Relaxed structures: Nb3B4

In Nb3B4, one B atom in 20 (9-fold site) was replaced by F, Cl or Se. All runs used one cell of 35 atoms, in which the atoms and the lattice relaxed.

Nb3B4 (C2/m), relaxed in r2SCAN+rVV10:
{"group": "C2/m", "cell": {"a": 4.553, "b": 14.077, "c": 3.141, "beta": 133.6}, "sites": [["B", "4g", 0, 0.4358, 0], ["B", "4h", 0, 0.3676, 0.5], ["Nb", "2a", 0, 0, 0], ["Nb", "4h", 0, 0.185, 0.5]]}

Nb3B4 (started in C2/m), relaxed in HISS:
{"group": "Immm", "cell": {"a": 3.128, "b": 3.278, "c": 13.975}, "sites": [["B", "4i", 0, 0, 0.4358], ["B", "4j", 0, 0.5, 0.1328], ["Nb", "2a", 0, 0, 0], ["Nb", "4j", 0, 0.5, 0.3152]]}

F substituting for B (9-fold site) in Nb3B4 (C2/m), 1 in 20, relaxed in r2SCAN:
35
Lattice="6.3264 -3.2879 0 3.1656 6.5805 0 -4.746 -1.6463 7.1227" pbc="T T T"
Nb 0 0 0.041
Nb 3.168 -0.011 0.033
Nb 6.321 0.01 0.012
Nb 3.171 3.282 0.012
Nb 6.324 3.304 0.033
B 1.577 1.62 0.906
B 4.746 1.646 0.935
B 7.915 1.672 0.906
B 4.751 -1.64 0.951
B 4.741 4.933 0.951
B 3.163 -1.644 1.898
B -0.004 1.637 1.905
B 3.172 1.627 1.874
B 6.32 1.666 1.874
B 3.17 4.944 1.905
Nb 1.583 3.29 2.44
Nb 4.747 -3.284 2.673
Nb 1.579 -0.004 2.673
Nb 4.739 0.006 2.678
Nb 4.753 3.287 2.678
F 1.583 3.29 4.443
Nb 0.039 -1.617 4.524
Nb 3.163 -1.644 4.536
Nb -0.039 1.617 4.524
Nb 3.207 1.627 4.531
Nb -0.041 4.954 4.531
B 1.566 -3.287 5.282
B -1.578 -0.047 5.267
B 1.578 0.047 5.267
B 4.76 -0.001 5.282
B -3.155 -0.014 6.222
B 0 0 6.23
B 3.155 0.014 6.222
B 0.082 -3.291 6.3
B -0.082 3.291 6.3

F substituting for B (9-fold site) in Nb3B4 (C2/m), 1 in 20, relaxed in PBEsol:
35
Lattice="6.2942 -3.2642 0 3.149 6.532 0 -4.7216 -1.6339 7.0918" pbc="T T T"
Nb 0 0 0.04
Nb 3.151 -0.011 0.032
Nb 6.291 0.009 0.013
Nb 3.152 3.258 0.013
Nb 6.292 3.278 0.032
B 4.726 -1.628 0.948
B 1.57 1.608 0.905
B 4.722 1.634 0.931
B 7.874 1.66 0.905
B 4.717 4.896 0.948
B 3.147 -1.632 1.893
B -0.004 1.625 1.897
B 3.155 1.616 1.869
B 6.288 1.652 1.869
B 3.153 4.907 1.897
Nb 1.574 3.266 2.444
Nb 4.722 -3.26 2.662
Nb 1.572 -0.004 2.662
Nb 4.715 0.005 2.666
Nb 4.728 3.263 2.666
F 1.574 3.266 4.443
Nb 0.036 -1.609 4.501
Nb 3.147 -1.632 4.511
Nb -0.036 1.609 4.501
Nb 3.189 1.617 4.507
Nb -0.04 4.915 4.507
B -1.569 -0.042 5.241
B 1.569 0.042 5.241
B 1.563 -3.264 5.254
B 4.732 0 5.254
B -3.138 -0.012 6.193
B 0 0 6.202
B 3.138 0.012 6.193
B 0.08 -3.266 6.269
B -0.08 3.266 6.269

F substituting for B (9-fold site) in Nb3B4 (C2/m), 1 in 20, relaxed in r2SCAN+rVV10:
35
Lattice="6.3173 -3.2821 0 3.161 6.5686 0 -4.7391 -1.6432 7.1124" pbc="T T T"
Nb 0 0 0.041
Nb 3.163 -0.011 0.032
Nb 6.312 0.01 0.012
Nb 3.167 3.276 0.012
Nb 6.315 3.298 0.032
B 1.575 1.617 0.905
B 4.739 1.643 0.933
B 7.904 1.669 0.905
B 4.744 -1.637 0.95
B 4.734 4.924 0.95
B 3.159 -1.641 1.898
B -0.004 1.634 1.903
B 3.168 1.624 1.873
B 6.311 1.663 1.873
B 3.165 4.935 1.903
Nb 1.58 3.284 2.439
Nb 4.74 -3.278 2.67
Nb 1.577 -0.004 2.67
Nb 4.733 0.006 2.675
Nb 4.746 3.281 2.675
F 1.58 3.284 4.439
Nb 0.037 -1.616 4.516
Nb 3.159 -1.641 4.527
Nb -0.037 1.616 4.516
Nb 3.2 1.626 4.523
Nb -0.039 4.943 4.523
B 1.565 -3.281 5.273
B -1.575 -0.047 5.258
B 1.575 0.047 5.258
B 4.753 -0.001 5.273
B -3.15 -0.013 6.213
B 0 0 6.221
B 3.15 0.013 6.213
B 0.08 -3.285 6.29
B -0.08 3.285 6.29

F substituting for B (9-fold site) in Nb3B4 (C2/m), 1 in 20, relaxed in HSE06:
35
Lattice="6.3079 -3.2714 0 3.1562 6.547 0 -4.7321 -1.6378 7.084" pbc="T T T"
Nb 0 0 0.039
Nb 3.158 -0.01 0.033
Nb 6.3 0.01 0.012
Nb 3.164 3.266 0.012
Nb 6.306 3.286 0.033
B 4.736 -1.632 0.946
B 1.571 1.614 0.902
B 4.732 1.638 0.93
B 7.893 1.662 0.902
B 4.728 4.908 0.946
B 3.154 -1.636 1.894
B -0.005 1.627 1.901
B 3.164 1.618 1.871
B 6.3 1.657 1.871
B 3.161 4.92 1.901
Nb 1.578 3.274 2.426
Nb 4.734 -3.269 2.661
Nb 1.574 -0.003 2.661
Nb 4.727 0.005 2.667
Nb 4.737 3.27 2.667
F 1.578 3.274 4.417
Nb 0.038 -1.609 4.498
Nb 3.154 -1.636 4.513
Nb -0.038 1.609 4.498
Nb 3.197 1.617 4.506
Nb -0.041 4.93 4.506
B 1.559 -3.269 5.246
B -1.574 -0.048 5.233
B 1.574 0.048 5.233
B 4.749 -0.002 5.246
B -3.147 -0.014 6.187
B 0 0 6.194
B 3.147 0.014 6.187
B 0.078 -3.274 6.262
B -0.078 3.274 6.262

Cl substituting for B (9-fold site) in Nb3B4 (C2/m), 1 in 20, relaxed in r2SCAN:
35
Lattice="6.3509 -3.306 0 3.1762 6.6135 0 -4.7635 -1.6538 7.1965" pbc="T T T"
Nb 0 0 0.042
Nb 3.18 -0.006 0.053
Nb 6.347 3.313 0.053
B 1.582 1.603 0.896
B 4.764 1.654 0.937
B 7.945 1.705 0.896
B 4.773 -1.646 0.972
B 4.754 4.954 0.972
B 3.175 -1.653 1.918
B -0.003 1.637 1.908
B 3.187 1.627 1.869
B 6.34 1.68 1.869
B 3.179 4.977 1.908
Nb 1.588 3.307 2.383
Nb 4.761 -3.292 2.686
Nb 1.59 -0.014 2.686
Nb 4.754 0.002 2.687
Nb 4.773 3.305 2.687
Nb 3.175 -1.653 4.582
Nb 0.053 -1.606 4.561
Nb -0.053 1.606 4.561
Nb 3.233 1.613 4.572
Cl 1.588 3.307 4.582
Nb -0.057 5.001 4.572
B -1.594 -0.035 5.341
B 1.594 0.035 5.341
B 1.574 -3.298 5.362
B 4.777 -0.008 5.362
B -3.167 -0.014 6.288
B 0 0 6.298
B 3.167 0.014 6.288
B 0.117 -3.311 6.41
B -0.117 3.311 6.41
Nb 1.574 -1.64 7.195
Nb -1.574 1.64 7.195

Cl substituting for B (9-fold site) in Nb3B4 (C2/m), 1 in 20, relaxed in PBEsol:
35
Lattice="6.3151 -3.2795 0 3.1581 6.5599 0 -4.7366 -1.6402 7.1616" pbc="T T T"
Nb 0 0 0.038
Nb 6.303 0.012 0
Nb 3.17 3.268 0
Nb 3.161 -0.006 0.05
Nb 6.312 3.286 0.05
B 1.574 1.591 0.895
B 4.737 1.64 0.933
B 7.9 1.689 0.895
B 4.744 -1.633 0.967
B 4.729 4.914 0.967
B 3.158 -1.64 1.914
B -0.003 1.623 1.899
B 3.168 1.615 1.864
B 6.305 1.665 1.864
B 3.161 4.936 1.899
Nb 1.579 3.28 2.394
Nb 4.733 -3.267 2.672
Nb 1.582 -0.012 2.672
Nb 4.729 0.001 2.673
Nb 4.744 3.279 2.673
Nb 0.047 -1.6 4.536
Nb -0.047 1.6 4.536
Nb 3.208 1.606 4.544
Nb -0.05 4.954 4.544
Nb 3.158 -1.64 4.552
Cl 1.579 3.28 4.588
B 1.57 -3.271 5.329
B -1.585 -0.028 5.312
B 1.585 0.028 5.312
B 4.746 -0.008 5.329
B -3.149 -0.012 6.256
B 0 0 6.267
B 3.149 0.012 6.256
B 0.108 -3.283 6.371
B -0.108 3.283 6.371

Cl substituting for B (9-fold site) in Nb3B4 (C2/m), 1 in 20, relaxed in r2SCAN+rVV10:
35
Lattice="6.3421 -3.3001 0 3.1716 6.6012 0 -4.7569 -1.6506 7.185" pbc="T T T"
Nb 0 0 0.041
Nb 3.175 -0.006 0.052
Nb 6.339 3.307 0.052
B 1.58 1.6 0.894
B 4.757 1.651 0.936
B 7.934 1.701 0.894
B 4.766 -1.643 0.97
B 4.747 4.944 0.97
B 3.171 -1.65 1.918
B -0.003 1.633 1.907
B 3.183 1.624 1.868
B 6.331 1.677 1.868
B 3.174 4.968 1.907
Nb 1.586 3.301 2.382
Nb 4.754 -3.286 2.682
Nb 1.588 -0.014 2.682
Nb 4.748 0.002 2.684
Nb 4.765 3.299 2.684
Nb 3.171 -1.65 4.574
Nb 0.052 -1.604 4.553
Nb -0.052 1.604 4.553
Nb 3.227 1.611 4.563
Cl 1.586 3.301 4.578
Nb -0.055 4.991 4.563
B -1.592 -0.035 5.331
B 1.592 0.035 5.331
B 1.571 -3.292 5.351
B 4.771 -0.008 5.351
B -3.163 -0.014 6.278
B 0 0 6.289
B 3.163 0.014 6.278
B 0.114 -3.305 6.398
B -0.114 3.305 6.398
Nb 1.571 -1.637 7.184
Nb -1.571 1.637 7.184

Cl substituting for B (9-fold site) in Nb3B4 (C2/m), 1 in 20, relaxed in HSE06:
35
Lattice="6.3318 -3.287 0 3.1674 6.5768 0 -4.7496 -1.6449 7.1548" pbc="T T T"
Nb 0 0 0.039
Nb 6.317 0.012 0
Nb 3.183 3.277 0
Nb 3.171 -0.005 0.053
Nb 6.329 3.295 0.053
B 1.576 1.594 0.892
B 4.75 1.645 0.933
B 7.923 1.695 0.892
B 4.758 -1.637 0.966
B 4.741 4.926 0.966
B 3.166 -1.644 1.914
B -0.004 1.627 1.904
B 3.179 1.618 1.865
B 6.32 1.671 1.865
B 3.171 4.95 1.904
Nb 1.584 3.288 2.369
Nb 4.747 -3.274 2.673
Nb 1.585 -0.013 2.673
Nb 4.741 0.003 2.676
Nb 4.759 3.287 2.676
Nb 0.049 -1.602 4.534
Nb -0.049 1.602 4.534
Nb 3.22 1.606 4.546
Nb -0.052 4.971 4.546
Nb 3.166 -1.644 4.556
Cl 1.584 3.288 4.553
B 1.567 -3.28 5.322
B -1.588 -0.035 5.303
B 1.588 0.035 5.303
B 4.765 -0.007 5.322
B -3.158 -0.015 6.25
B 3.158 0.015 6.25
B 0 0 6.26
B 0.11 -3.292 6.367
B -0.11 3.292 6.367

Se substituting for B (9-fold site) in Nb3B4 (C2/m), 1 in 20, relaxed in r2SCAN:
35
Lattice="6.3815 -3.3322 0 3.1917 6.6662 0 -4.7866 -1.667 7.0896" pbc="T T T"
Nb 0 0 0.019
Nb 3.197 0.033 0.026
Nb 6.376 3.301 0.026
B 4.795 -1.663 0.922
B 1.592 1.657 0.902
B 4.787 1.667 0.909
B 7.981 1.677 0.902
B 4.778 4.997 0.922
B 3.191 -1.666 1.875
B 0.008 1.66 1.891
B 3.197 1.667 1.879
B 6.376 1.667 1.879
B 3.183 5.007 1.891
Nb 1.596 3.333 2.529
Nb 4.778 -3.327 2.616
Nb 1.603 -0.005 2.616
Nb 4.785 -0.003 2.61
Nb 4.789 3.337 2.61
Nb 0.079 -1.596 4.444
Nb -0.079 1.596 4.444
Nb 3.191 -1.666 4.476
Nb 3.265 1.597 4.451
Nb -0.073 5.069 4.451
Se 1.596 3.333 5.061
B 1.618 -3.312 5.225
B -1.61 -0.003 5.225
B 1.61 0.003 5.225
B 4.764 -0.02 5.225
B -3.178 0.004 6.185
B 0 0 6.183
B 3.178 -0.004 6.185
B 0.203 -3.327 6.27
B -0.203 3.327 6.27
Nb 1.603 -1.654 7.089
Nb -1.603 1.654 7.089

Se substituting for B (9-fold site) in Nb3B4 (C2/m), 1 in 20, relaxed in PBEsol:
35
Lattice="6.3507 -3.3054 0 3.1762 6.6123 0 -4.7635 -1.6535 7.0611" pbc="T T T"
Nb 0 0 0.018
Nb 3.181 0.024 0.023
Nb 6.359 0.012 -0.001
Nb 3.168 3.295 -0.001
Nb 6.346 3.283 0.023
B 4.771 -1.65 0.924
B 1.584 1.642 0.9
B 4.763 1.653 0.907
B 7.943 1.665 0.9
B 4.756 4.957 0.924
B 3.175 -1.653 1.874
B 0.007 1.646 1.885
B 3.182 1.651 1.872
B 6.345 1.656 1.872
B 3.169 4.967 1.885
Nb 1.588 3.306 2.523
Nb 4.755 -3.301 2.608
Nb 1.596 -0.004 2.608
Nb 4.762 -0.003 2.602
Nb 4.765 3.31 2.602
Nb 0.077 -1.586 4.426
Nb -0.077 1.586 4.426
Nb 3.248 1.588 4.431
Nb -0.072 5.024 4.431
Nb 3.175 -1.653 4.454
Se 1.588 3.306 5.039
B 1.609 -3.284 5.199
B -1.602 -0.004 5.202
B 1.602 0.004 5.202
B 4.742 -0.021 5.199
B 0.191 -3.3 6.241
B -3.165 0.003 6.158
B 0 0 6.158
B 3.165 -0.003 6.158
B -0.191 3.3 6.241

Se substituting for B (9-fold site) in Nb3B4 (C2/m), 1 in 20, relaxed in r2SCAN+rVV10:
35
Lattice="6.3739 -3.3264 0 3.1872 6.6532 0 -4.7806 -1.6634 7.0792" pbc="T T T"
Nb 0 0 0.019
Nb 3.193 0.03 0.025
Nb 6.368 3.297 0.025
B 4.789 -1.66 0.922
B 1.59 1.654 0.901
B 4.781 1.663 0.908
B 7.971 1.673 0.901
B 4.772 4.987 0.922
B 3.187 -1.663 1.875
B 0.008 1.656 1.889
B 3.193 1.663 1.878
B 6.368 1.664 1.878
B 3.179 4.997 1.889
Nb 1.594 3.327 2.527
Nb 4.772 -3.321 2.613
Nb 1.602 -0.005 2.613
Nb 4.779 -0.004 2.608
Nb 4.782 3.33 2.608
Nb 0.078 -1.594 4.437
Nb -0.078 1.594 4.437
Nb 3.26 1.595 4.444
Nb -0.073 5.058 4.444
Nb 3.187 -1.663 4.468
Se 1.594 3.327 5.055
B 1.616 -3.305 5.215
B -1.608 -0.004 5.215
B 1.608 0.004 5.215
B 4.758 -0.021 5.215
B -3.175 0.004 6.175
B 0 0 6.174
B 3.175 -0.004 6.175
B 0.201 -3.321 6.26
B -0.201 3.321 6.26
Nb 1.601 -1.65 7.078
Nb -1.601 1.65 7.078

Se substituting for B (9-fold site) in Nb3B4 (C2/m), 1 in 20, relaxed in HSE06:
35
Lattice="6.3642 -3.311 0 3.184 6.6257 0 -4.7741 -1.6573 7.0514" pbc="T T T"
Nb 0 0 0.018
Nb 3.189 0.026 0.021
Nb 6.359 3.289 0.021
B 4.783 -1.652 0.919
B 1.588 1.647 0.899
B 4.774 1.657 0.904
B 7.96 1.668 0.899
B 4.765 4.967 0.919
B 3.182 -1.656 1.873
B 0.009 1.649 1.888
B 3.189 1.657 1.876
B 6.359 1.657 1.876
B 3.175 4.976 1.888
Nb 1.592 3.313 2.522
Nb 4.765 -3.305 2.603
Nb 1.599 -0.006 2.603
Nb 4.772 -0.002 2.597
Nb 4.777 3.316 2.597
Nb 0.078 -1.591 4.42
Nb -0.078 1.591 4.42
Nb 3.254 1.591 4.427
Nb -0.07 5.034 4.427
Nb 3.182 -1.656 4.452
Se 1.592 3.313 5.037
B 1.614 -3.292 5.188
B -1.605 -0.003 5.19
B 1.605 0.003 5.19
B 4.75 -0.019 5.188
B 0 0 6.148
B 0.201 -3.306 6.231
B -3.169 0.003 6.151
B 3.169 -0.003 6.151
B -0.201 3.306 6.231
Nb 1.598 -1.646 7.05
Nb -1.598 1.646 7.05

Se substituting for B (9-fold site) in Nb3B4 (C2/m), 1 in 20, relaxed in HISS:
35
Lattice="6.3469 -3.3048 0 3.1752 6.613 0 -4.7611 -1.6541 7.0238" pbc="T T T"
Nb 0 0 0.017
Nb 3.181 0.027 0.021
Nb 6.341 3.281 0.021
B 4.77 -1.65 0.912
B 1.584 1.645 0.895
B 4.761 1.654 0.9
B 7.938 1.663 0.895
B 4.752 4.958 0.912
B 3.173 -1.652 1.865
B 0.009 1.646 1.881
B 3.18 1.655 1.871
B 6.342 1.653 1.871
B 3.166 4.967 1.881
Nb 1.588 3.307 2.514
Nb 4.752 -3.299 2.592
Nb 1.595 -0.006 2.592
Nb 4.759 -0.002 2.587
Nb 4.763 3.31 2.587
Nb 3.173 -1.652 4.437
Nb 0.077 -1.589 4.403
Nb -0.077 1.589 4.403
Nb 3.244 1.589 4.411
Nb -0.069 5.024 4.411
Se 1.588 3.307 5.022
B 1.609 -3.286 5.167
B -1.6 -0.003 5.168
B 1.6 0.003 5.168
B 4.738 -0.018 5.167
B -3.161 0.003 6.127
B 0 0 6.124
B 3.161 -0.003 6.127
B 0.2 -3.3 6.204
B -0.2 3.3 6.204
Nb 1.593 -1.643 7.023
Nb -1.593 1.643 7.023
